Relaxed structures: FeIrCo4

In FeIrCo4, one Fe atom in 6 was replaced by Al or Pt. All runs used one cell of 36 atoms, in which the atoms and the lattice relaxed.

FeIrCo4 (Pmmm), spin-polarized, not the ground state, relaxed in r2SCAN (doubtful):
{"group": "Pmmm", "cell": {"a": 2.596, "b": 3.543, "c": 7.692}, "sites": [["Co", "2q", 0, 0, 0.3236], ["Co", "2t", 0.5, 0.5, 0.1642], ["Fe", "1a", 0, 0, 0], ["Ir", "1h", 0.5, 0.5, 0.5]]}

Al substituting for Fe in FeIrCo4 (Pmmm), 1 in 6, spin-polarized, not the ground state, relaxed in PBEsol:
{"group": "Cmmm", "cell": {"a": 6.959, "b": 15.093, "c": 7.664}, "sites": [["Al", "2a", 0, 0, 0], ["Co", "4i", 0, 0.1641, 0], ["Co", "4i", 0, 0.3372, 0], ["Co", "8n", 0, 0.1614, 0.3336], ["Co", "8n", 0, 0.3385, 0.3333], ["Co", "8q", 0.2497, 0.4188, 0.5], ["Co", "16r", 0.2464, 0.4182, 0.1693], ["Fe", "2b", 0, 0.5, 0], ["Fe", "4k", 0, 0, 0.3346], ["Fe", "4l", 0, 0.5, 0.3337], ["Ir", "4f", 0.25, 0.25, 0.5], ["Ir", "8m", 0.25, 0.25, 0.167]]}

Pt substituting for Fe in FeIrCo4 (Pmmm), 1 in 6, spin-polarized, not the ground state, relaxed in PBEsol:
{"group": "Cmmm", "cell": {"a": 6.996, "b": 15.146, "c": 7.672}, "sites": [["Co", "4i", 0, 0.1654, 0], ["Co", "4i", 0, 0.3376, 0], ["Co", "8n", 0, 0.1622, 0.3349], ["Co", "8n", 0, 0.3375, 0.3346], ["Co", "8q", 0.2496, 0.4184, 0.5], ["Co", "16r", 0.2449, 0.4177, 0.1697], ["Fe", "2b", 0, 0.5, 0], ["Fe", "4k", 0, 0, 0.3355], ["Fe", "4l", 0, 0.5, 0.3344], ["Ir", "4f", 0.25, 0.25, 0.5], ["Ir", "8m", 0.25, 0.25, 0.1671], ["Pt", "2a", 0, 0, 0]]}

Pt substituting for Fe in FeIrCo4 (Pmmm), 1 in 6, spin-polarized, not the ground state, relaxed in r2SCAN (doubtful):
{"group": "Cmmm", "cell": {"a": 7.146, "b": 15.383, "c": 7.805}, "sites": [["Co", "4i", 0, 0.1652, 0], ["Co", "4i", 0, 0.3381, 0], ["Co", "8n", 0, 0.163, 0.3343], ["Co", "8n", 0, 0.3374, 0.3354], ["Co", "8q", 0.2478, 0.0821, 0.5], ["Co", "16r", 0.2467, 0.4175, 0.1684], ["Fe", "2b", 0, 0.5, 0], ["Fe", "4k", 0, 0, 0.3331], ["Fe", "4l", 0, 0.5, 0.3348], ["Ir", "4f", 0.25, 0.25, 0.5], ["Ir", "8m", 0.25, 0.25, 0.1672], ["Pt", "2a", 0, 0, 0]]}
